Relaxed structures: ZrCo3B2

In ZrCo3B2, one Zr atom in 6 (site 1 of 2) was replaced by Nb, Hf or Ta. All runs used one cell of 36 atoms, in which the atoms and the lattice relaxed.

ZrCo3B2 (R-3m), relaxed in r2SCAN:
{"group": "R-3m", "cell": {"a": 8.343, "c": 8.998}, "sites": [["B", "18f", 0, 0.3746, 0], ["Co", "9d", 0, 0.5, 0.5], ["Co", "18h", 0.0015, 0.5007, 0.194], ["Zr", "3a", 0, 0, 0], ["Zr", "6c", 0, 0, 0.3298]]}

ZrCo3B2 (R-3m), relaxed in PBEsol:
{"group": "R-3m", "cell": {"a": 8.319, "c": 8.946}, "sites": [["B", "18f", 0, 0.3755, 0], ["Co", "9d", 0, 0.5, 0.5], ["Co", "18h", 0.0011, 0.5006, 0.1947], ["Zr", "3a", 0, 0, 0], ["Zr", "6c", 0, 0, 0.3303]]}

ZrCo3B2 (R-3m), relaxed in r2SCAN+SOC:
{"group": "R-3m", "cell": {"a": 8.342, "c": 9.0}, "sites": [["B", "18f", 0, 0.3746, 0], ["Co", "9d", 0, 0.5, 0.5], ["Co", "18h", 0.0015, 0.5007, 0.194], ["Zr", "3a", 0, 0, 0], ["Zr", "6c", 0, 0, 0.3298]]}

ZrCo3B2 (R-3m), relaxed in HSE06:
{"group": "R-3m", "cell": {"a": 8.316, "c": 8.924}, "sites": [["B", "18f", 0, 0.3741, 0], ["Co", "9d", 0, 0.5, 0.5], ["Co", "18h", 0.0017, 0.5008, 0.1943], ["Zr", "3a", 0, 0, 0], ["Zr", "6c", 0, 0, 0.3297]]}

Nb substituting for Zr (site 1 of 2) in ZrCo3B2 (R-3m), 1 in 6, relaxed in r2SCAN:
{"group": "R-3m", "cell": {"a": 8.351, "c": 17.808}, "sites": [["B", "18f", 0, 0.378, 0], ["B", "18g", 0, 0.3777, 0.5], ["Co", "18h", 0.0002, 0.5001, 0.2513], ["Co", "18h", 0.0016, 0.5008, 0.5985], ["Co", "18h", 0.0019, 0.501, 0.9019], ["Nb", "3a", 0, 0, 0], ["Zr", "3b", 0, 0, 0.5], ["Zr", "6c", 0, 0, 0.161], ["Zr", "6c", 0, 0, 0.3331]]}

Nb substituting for Zr (site 1 of 2) in ZrCo3B2 (R-3m), 1 in 6, relaxed in PBEsol:
{"group": "R-3m", "cell": {"a": 8.323, "c": 17.732}, "sites": [["B", "18f", 0, 0.3784, 0], ["B", "18g", 0, 0.378, 0.5], ["Co", "18h", 0.0002, 0.5001, 0.7488], ["Co", "18h", 0.0015, 0.5008, 0.9017], ["Co", "18h", 0.0016, 0.5008, 0.5986], ["Nb", "3a", 0, 0, 0], ["Zr", "3b", 0, 0, 0.5], ["Zr", "6c", 0, 0, 0.1611], ["Zr", "6c", 0, 0, 0.3329]]}

Nb substituting for Zr (site 1 of 2) in ZrCo3B2 (R-3m), 1 in 6, relaxed in r2SCAN+SOC:
{"group": "R-3m", "cell": {"a": 8.35, "c": 17.81}, "sites": [["B", "18f", 0, 0.378, 0], ["B", "18g", 0, 0.3777, 0.5], ["Co", "18h", 0.0001, 0.5001, 0.2513], ["Co", "18h", 0.0016, 0.5008, 0.5984], ["Co", "18h", 0.0019, 0.501, 0.9019], ["Nb", "3a", 0, 0, 0], ["Zr", "3b", 0, 0, 0.5], ["Zr", "6c", 0, 0, 0.161], ["Zr", "6c", 0, 0, 0.3332]]}

Nb substituting for Zr (site 1 of 2) in ZrCo3B2 (R-3m), 1 in 6, relaxed in HSE06:
{"group": "R-3m", "cell": {"a": 8.299, "c": 17.776}, "sites": [["B", "18f", 0, 0.3769, 0], ["B", "18g", 0, 0.3763, 0.5], ["Co", "18h", 0.001, 0.5005, 0.7491], ["Co", "18h", 0.0024, 0.5012, 0.5985], ["Co", "18h", 0.0035, 0.5018, 0.9022], ["Nb", "3a", 0, 0, 0], ["Zr", "3b", 0, 0, 0.5], ["Zr", "6c", 0, 0, 0.1631], ["Zr", "6c", 0, 0, 0.3346]]}

Hf substituting for Zr (site 1 of 2) in ZrCo3B2 (R-3m), 1 in 6, relaxed in r2SCAN:
{"group": "R-3m", "cell": {"a": 8.338, "c": 17.983}, "sites": [["B", "18f", 0, 0.3755, 0], ["B", "18g", 0, 0.375, 0.5], ["Co", "18h", 0.0003, 0.5001, 0.4027], ["Co", "18h", 0.0004, 0.5002, 0.7498], ["Co", "18h", 0.0019, 0.5009, 0.9029], ["Hf", "3a", 0, 0, 0], ["Zr", "3b", 0, 0, 0.5], ["Zr", "6c", 0, 0, 0.1648], ["Zr", "6c", 0, 0, 0.3351]]}

Hf substituting for Zr (site 1 of 2) in ZrCo3B2 (R-3m), 1 in 6, relaxed in PBEsol:
{"group": "R-3m", "cell": {"a": 8.315, "c": 17.884}, "sites": [["B", "18f", 0, 0.3762, 0], ["B", "18g", 0, 0.3758, 0.5], ["Co", "18h", 0.0001, 0.5, 0.4024], ["Co", "18h", 0.0005, 0.5002, 0.7499], ["Co", "18h", 0.0015, 0.5008, 0.9026], ["Hf", "3a", 0, 0, 0], ["Zr", "3b", 0, 0, 0.5], ["Zr", "6c", 0, 0, 0.1652], ["Zr", "6c", 0, 0, 0.335]]}

Hf substituting for Zr (site 1 of 2) in ZrCo3B2 (R-3m), 1 in 6, relaxed in r2SCAN+SOC:
{"group": "R-3m", "cell": {"a": 8.337, "c": 17.985}, "sites": [["B", "18f", 0, 0.3755, 0], ["B", "18g", 0, 0.375, 0.5], ["Co", "18h", 0.0002, 0.5001, 0.4027], ["Co", "18h", 0.0004, 0.5002, 0.7498], ["Co", "18h", 0.0019, 0.5009, 0.9029], ["Hf", "3a", 0, 0, 0], ["Zr", "3b", 0, 0, 0.5], ["Zr", "6c", 0, 0, 0.1647], ["Zr", "6c", 0, 0, 0.3351]]}

Hf substituting for Zr (site 1 of 2) in ZrCo3B2 (R-3m), 1 in 6, relaxed in HSE06:
{"group": "R-3m", "cell": {"a": 8.313, "c": 17.837}, "sites": [["B", "18f", 0, 0.3748, 0], ["B", "18g", 0, 0.3743, 0.5], ["Co", "18h", 0.0002, 0.5001, 0.7499], ["Co", "18h", 0.0008, 0.5004, 0.4026], ["Co", "18h", 0.0019, 0.501, 0.9027], ["Hf", "3a", 0, 0, 0], ["Zr", "3b", 0, 0, 0.5], ["Zr", "6c", 0, 0, 0.1648], ["Zr", "6c", 0, 0, 0.3352]]}

Ta substituting for Zr (site 1 of 2) in ZrCo3B2 (R-3m), 1 in 6, relaxed in r2SCAN:
{"group": "R-3m", "cell": {"a": 8.339, "c": 17.847}, "sites": [["B", "18f", 0, 0.3784, 0], ["B", "18g", 0, 0.3774, 0.5], ["Co", "18h", 0.0012, 0.5006, 0.7487], ["Co", "18h", 0.0024, 0.5012, 0.902], ["Co", "18h", 0.0029, 0.5014, 0.5985], ["Ta", "3a", 0, 0, 0], ["Zr", "3b", 0, 0, 0.5], ["Zr", "6c", 0, 0, 0.1628], ["Zr", "6c", 0, 0, 0.334]]}

Ta substituting for Zr (site 1 of 2) in ZrCo3B2 (R-3m), 1 in 6, relaxed in PBEsol:
{"group": "R-3m", "cell": {"a": 8.317, "c": 17.754}, "sites": [["B", "18f", 0, 0.3788, 0], ["B", "18g", 0, 0.3779, 0.5], ["Co", "18h", 0.0012, 0.5006, 0.7488], ["Co", "18h", 0.0018, 0.5009, 0.9018], ["Co", "18h", 0.0027, 0.5013, 0.5987], ["Ta", "3a", 0, 0, 0], ["Zr", "3b", 0, 0, 0.5], ["Zr", "6c", 0, 0, 0.1627], ["Zr", "6c", 0, 0, 0.3336]]}

Ta substituting for Zr (site 1 of 2) in ZrCo3B2 (R-3m), 1 in 6, relaxed in r2SCAN+SOC:
{"group": "R-3m", "cell": {"a": 8.338, "c": 17.851}, "sites": [["B", "18f", 0, 0.3784, 0], ["B", "18g", 0, 0.3774, 0.5], ["Co", "18h", 0.0012, 0.5006, 0.7487], ["Co", "18h", 0.0025, 0.5012, 0.9021], ["Co", "18h", 0.0029, 0.5015, 0.5985], ["Ta", "3a", 0, 0, 0], ["Zr", "3b", 0, 0, 0.5], ["Zr", "6c", 0, 0, 0.1629], ["Zr", "6c", 0, 0, 0.3341]]}

Ta substituting for Zr (site 1 of 2) in ZrCo3B2 (R-3m), 1 in 6, relaxed in HSE06:
{"group": "R-3m", "cell": {"a": 8.294, "c": 17.793}, "sites": [["B", "18f", 0, 0.3774, 0], ["B", "18g", 0, 0.3762, 0.5], ["Co", "18h", 0.0013, 0.5007, 0.7491], ["Co", "18h", 0.0031, 0.5015, 0.5985], ["Co", "18h", 0.0037, 0.5018, 0.9022], ["Ta", "3a", 0, 0, 0], ["Zr", "3b", 0, 0, 0.5], ["Zr", "6c", 0, 0, 0.1636], ["Zr", "6c", 0, 0, 0.3348]]}
